Tetragonal TlAlPAs from first principles

TlAlPAs was derived from InAlPAs (P-4m2; itself made from InP by substitution) by replacing In by Tl.

The geometry is from r2SCAN (our DFT code, 500 eV cutoff) under symmetry constraints. Single-point runs followed with the hybrid HSE06 (our DFT code). Values from PBEsol (our DFT code) and the machine-learned potential PET-OMAD-S follow a separate relaxation.

Computing times, on virtual CPUs of a shared AMD EPYC server
Method | k-points | One run
r2SCAN (our DFT code) | 9×9×3 | 74 s on 1 CPU
r2SCAN (VASP) | 9×9×3 | not given
PBEsol (our DFT code) | 9×9×3 | 34 s on 1 CPU
r2SCAN+D3(BJ) (VASP) | 9×9×3 | not given
MGGAC (VASP) | 9×9×3 | not given
DSH (VASP) | 5×5×2 | not given
HSE06 (our DFT code) | 5×5×2 | 51 s on 2 CPUs
PET-OMAD-S | n/a | under 1 s on 1 CPU
One run is the wall time to compute the 8-atom cell from scratch, at fixed geometry with those k-points, plus any analysis of its bands, orbitals and charges, which differs between methods. One run of DSH (VASP) leaves out the run for its permittivity.

Spin-orbit coupling is left out of the properties listed below, though the crystal holds Tl. The formation energy's elemental references include orthorhombic P.

Property | Method and value
Band gap (eV) | r2SCAN gives 0.56, HSE06 gives 0.87, PBEsol gives 0.19
Formation energy (eV/atom) | r2SCAN gives −0.263, PBEsol gives −0.135, PET-OMAD-S gives −0.122
Volume per atom (Å³) | r2SCAN gives 24.98, PBEsol gives 24.75, PET-OMAD-S gives 24.80
Bulk modulus (GPa) | PBEsol gives 63, PET-OMAD-S gives 62
Harmonic-mean electron mass (m_e) | r2SCAN gives 0.055
Harmonic-mean hole mass (m_e) | r2SCAN gives 0.11

In r2SCAN the gap is direct; the valence edge is mainly As p and P p. MGGAC in the program VASP disagrees on the band gap, giving 1.32 eV. The cohesive energies that follow leave out zero-point motion and spin-orbit coupling. Auxiliary-field quantum Monte Carlo (AFQMC, in our DFT code with VASP) gives a cohesive energy of 3.33 ± 0.08 eV/atom at the r2SCAN geometry, while PBEsol gives 3.51, r2SCAN gives 3.25, Hartree-Fock gives 1.67 and the RPA on Hartree-Fock's orbitals gives 2.91.

At 0 K, PBEsol finds no imaginary vibration at the zone centre.

data_TlAlPAs
_symmetry_space_group_name_H-M 'P-4m2'
_symmetry_Int_Tables_number 115
_cell_length_a 4.125
_cell_length_b 4.125
_cell_length_c 11.743
_cell_angle_alpha 90
_cell_angle_beta 90
_cell_angle_gamma 90
loop_
_atom_site_label
_atom_site_fract_x
_atom_site_fract_y
_atom_site_fract_z
Al1 0 0 0.2416
P1 0 0.5 0.1353
As1 0.5 0 0.3563
Tl1 0.5 0.5 0
Tl2 0.5 0.5 0.5

Al has 2 As at 2.46 and 2 P at 2.41 Å.